Crystal record: Hf2ZrSnSeS7 (P1)

This crystal was derived from Hf3TiSe8 (R-3m) by replacing 33.3% of the Hf by Zr in an ordered pattern, then replacing Ti by Sn, then replacing 87.5% of the Se by S in an ordered pattern.

How was it computed?
We optimised the atoms and lattice with plane-wave r2SCAN+rVV10 in VASP. We then ran the hybrid HSE06 (VASP) on the result. For comparison we relaxed it with rev-vdW-DF2 (VASP).

Computing times, on virtual CPUs of a shared AMD EPYC server
Method | k-points | One run
r2SCAN+rVV10 (VASP) | 5×5×5 | 4.4 min on 16 CPUs
rev-vdW-DF2 (VASP) | 5×5×5 | 3.3 min on 12 CPUs
HSE06 (VASP) | 3×3×3 | 16 min on 16 CPUs
One run is the wall time to compute the 12-atom cell from scratch, at fixed geometry with those k-points, plus any analysis of its bands, orbitals and charges, which differs between methods.

The formation energy's elemental references include the S8 molecule.

Where are the atoms?
The crystal is triclinic (P1). Its primitive cell in fractional coordinates:
a, b, c = 7.393, 7.381, 7.382 Å; α, β, γ = 59.8°, 59.6°, 59.53°
Sn 0.496 0.4936 0.4926
S 0.2468 0.2507 0.2444
S 0.7583 0.7562 0.7587
S 0.7389 0.2509 0.7491
S 0.2503 0.7622 0.2489
S 0.7431 0.7453 0.2483
S 0.2488 0.2506 0.7626
S 0.2553 0.7394 0.7463
Se 0.7544 0.2402 0.2375
Zr 0.0047 0.0029 0.5095
Hf 0.4997 0.0007 0.0018
Hf 0.0038 0.5073 0.0003

Zr has 5 S at 2.54 to 2.60 and 1 Se at 2.73 Å; Sn has 5 S at 2.56 to 2.60 and 1 Se at 2.64 Å.

What does the calculation predict?
Property | r2SCAN+rVV10 | HSE06 | rev-vdW-DF2
Band gap (eV) | 0.20 | 0.65 | 0.00
Formation energy (eV/atom) | −1.470 | n/a | −1.330
Volume per atom (Å³) | 23.54 | n/a | 23.33

The r2SCAN+rVV10 gap is so narrow that the bands may be crossed or inverted.